Relaxed structures: SnSi3C4

In SnSi3C4, every Sn atom was replaced by Ge or Pb. Each began in the structure of SnSi3C4, and the atoms and the lattice relaxed within its symmetry.

GeSi3C4 (P3m1), relaxed in PBE (VASP):
{"group": "P3m1", "cell": {"a": 3.134, "c": 10.262}, "sites": [["C", "1a", 0, 0, 0.0016], ["C", "1a", 0, 0, 0.4921], ["C", "1b", "1/3", "2/3", 0.7571], ["C", "1c", "2/3", "1/3", 0.2485], ["Ge", "1b", "1/3", "2/3", 0.5613], ["Si", "1a", 0, 0, 0.3085], ["Si", "1a", 0, 0, 0.8163], ["Si", "1c", "2/3", "1/3", 0.0627]]}

PbSi3C4 (P3m1), relaxed in PBE (VASP):
{"group": "P3m1", "cell": {"a": 3.249, "c": 10.795}, "sites": [["C", "1a", 0, 0, 0.0067], ["C", "1a", 0, 0, 0.4668], ["C", "1b", "1/3", "2/3", 0.7787], ["C", "1c", "2/3", "1/3", 0.2404], ["Pb", "1b", "1/3", "2/3", 0.5636], ["Si", "1a", 0, 0, 0.2967], ["Si", "1a", 0, 0, 0.8308], ["Si", "1c", "2/3", "1/3", 0.0642]]}

GeSi3C4 (P3m1), held on the lattice of SnSi3C4, relaxed in PBE (VASP):
{"group": "P3m1", "cell": {"a": 3.218, "c": 10.595}, "sites": [["C", "1a", 0, 0, 0.0015], ["C", "1a", 0, 0, 0.4918], ["C", "1b", "1/3", "2/3", 0.7574], ["C", "1c", "2/3", "1/3", 0.2484], ["Ge", "1b", "1/3", "2/3", 0.5607], ["Si", "1a", 0, 0, 0.3088], ["Si", "1a", 0, 0, 0.8166], ["Si", "1c", "2/3", "1/3", 0.0628]]}
